Relaxed structures: YVO4

In YVO4, every O atom was replaced by S or Se. Each began in the structure of YVO4, and the atoms and the lattice relaxed within its symmetry.

YVS4 (I41/amd), relaxed in PBEsol (Quantum ESPRESSO):
{"group": "I4_1/amd", "origin": 2, "cell": {"a": 8.851, "c": 7.125}, "sites": [["S", "16h", 0, 0.0599, 0.1933], ["V", "4b", 0, 0.25, 0.375], ["Y", "4a", 0, 0.25, 0.875]]}

YVS4 (I41/amd), relaxed in LDA (CP2K):
{"group": "I4_1/amd", "origin": 2, "cell": {"a": 8.739, "c": 7.076}, "sites": [["S", "16h", 0, 0.0584, 0.1935], ["V", "4b", 0, 0.25, 0.375], ["Y", "4a", 0, 0.25, 0.875]]}

YVSe4 (I41/amd), relaxed in PBEsol (Quantum ESPRESSO):
{"group": "I4_1/amd", "origin": 2, "cell": {"a": 9.294, "c": 7.437}, "sites": [["Se", "16h", 0, 0.0574, 0.1928], ["V", "4b", 0, 0.25, 0.375], ["Y", "4a", 0, 0.25, 0.875]]}

YVSe4 (I41/amd), relaxed in LDA (CP2K):
{"group": "I4_1/amd", "origin": 2, "cell": {"a": 9.191, "c": 7.383}, "sites": [["Se", "16h", 0, 0.0562, 0.1928], ["V", "4b", 0, 0.25, 0.375], ["Y", "4a", 0, 0.25, 0.875]]}
